Relaxed structures: MoFe2Al

Biaxial strain was applied to MoFe2Al in the (001) plane. Positive strain is tensile. The atoms and the rest of the lattice relaxed, so that the only stress is the imposed one.

MoFe2Al (I4/mmm), -1.5% biaxial strain in the (001) plane, spin-polarized, relaxed in PBE (VASP):
{"group": "I4/mmm", "cell": {"a": 4.131, "c": 5.828}, "sites": [["Al", "2a", 0, 0, 0], ["Fe", "4d", 0, 0.5, 0.25], ["Mo", "2b", 0, 0, 0.5]]}

MoFe2Al (I4/mmm), -3% biaxial strain in the (001) plane, spin-polarized, relaxed in PBE (VASP):
{"group": "I4/mmm", "cell": {"a": 4.068, "c": 5.93}, "sites": [["Al", "2a", 0, 0, 0], ["Fe", "4d", 0, 0.5, 0.25], ["Mo", "2b", 0, 0, 0.5]]}

MoFe2Al (I4/mmm), -3% biaxial strain in the (001) plane, spin-polarized, relaxed in r2SCAN (VASP):
{"group": "I4/mmm", "cell": {"a": 4.077, "c": 6.127}, "sites": [["Al", "2a", 0, 0, 0], ["Fe", "4d", 0, 0.5, 0.25], ["Mo", "2b", 0, 0, 0.5]]}

MoFe2Al (I4/mmm), -4.5% biaxial strain in the (001) plane, spin-polarized, relaxed in PBE (VASP):
{"group": "I4/mmm", "cell": {"a": 4.005, "c": 6.167}, "sites": [["Al", "2a", 0, 0, 0], ["Fe", "4d", 0, 0.5, 0.25], ["Mo", "2b", 0, 0, 0.5]]}

MoFe2Al (I4/mmm), -4.5% biaxial strain in the (001) plane, spin-polarized, relaxed in r2SCAN (VASP):
{"group": "I4/mmm", "cell": {"a": 4.014, "c": 6.394}, "sites": [["Al", "2a", 0, 0, 0], ["Fe", "4d", 0, 0.5, 0.25], ["Mo", "2b", 0, 0, 0.5]]}

MoFe2Al (I4/mmm), -4.5% biaxial strain in the (001) plane, other dimensions held, spin-polarized, relaxed in PBE (VASP):
{"group": "I4/mmm", "cell": {"a": 4.005, "c": 5.754}, "sites": [["Al", "2a", 0, 0, 0], ["Fe", "4d", 0, 0.5, 0.25], ["Mo", "2b", 0, 0, 0.5]]}

MoFe2Al (I4/mmm), -4.5% biaxial strain in the (001) plane, other dimensions held, spin-polarized, relaxed in r2SCAN (VASP):
{"group": "I4/mmm", "cell": {"a": 4.014, "c": 5.858}, "sites": [["Al", "2a", 0, 0, 0], ["Fe", "4d", 0, 0.5, 0.25], ["Mo", "2b", 0, 0, 0.5]]}
